Relaxed structures: InAlP2

Superlattices of InAlP2 and GaAlP2 were built with (0001) interfaces. Each has n planes of In and then n of Ga, and n was varied. Indices refer to the conventional cell of the ordered crystal (R3m). On the cubic axes of the simpler crystal in which Al and In aren't told apart, (0001) is of the type {111}. Each stands free: its atoms and lattice relaxed, so the two kinds of layer share one in-plane lattice. The two pure crystals are given unstrained, in the same structure.

InGaAl2P4 (R3m), 1 + 1 superlattice, relaxed in PBEsol (VASP):
{"group": "R3m", "cell": {"a": 3.932, "c": 38.605}, "sites": [["Al", "3a", 0, 0, 0.0027], ["Al", "3a", 0, 0, 0.4976], ["Ga", "3a", 0, 0, 0.75], ["In", "3a", 0, 0, 0.2494], ["P", "3a", 0, 0, 0.1836], ["P", "3a", 0, 0, 0.4363], ["P", "3a", 0, 0, 0.6887], ["P", "3a", 0, 0, 0.9417]]}

InGaAl2P4 (R3m), 2 + 2 superlattice, relaxed in PBEsol (VASP):
{"group": "R3m", "cell": {"a": 3.932, "c": 77.211}, "sites": [["Al", "3a", 0, 0, 0.2499], ["Al", "3a", 0, 0, 0.5025], ["Al", "3a", 0, 0, 0.7499], ["Al", "3a", 0, 0, 0.9974], ["Ga", "3a", 0, 0, 0.6238], ["Ga", "3a", 0, 0, 0.8763], ["In", "3a", 0, 0, 0.1266], ["In", "3a", 0, 0, 0.3741], ["P", "3a", 0, 0, 0.0279], ["P", "3a", 0, 0, 0.1595], ["P", "3a", 0, 0, 0.2806], ["P", "3a", 0, 0, 0.407], ["P", "3a", 0, 0, 0.5331], ["P", "3a", 0, 0, 0.6544], ["P", "3a", 0, 0, 0.7804], ["P", "3a", 0, 0, 0.9069]]}
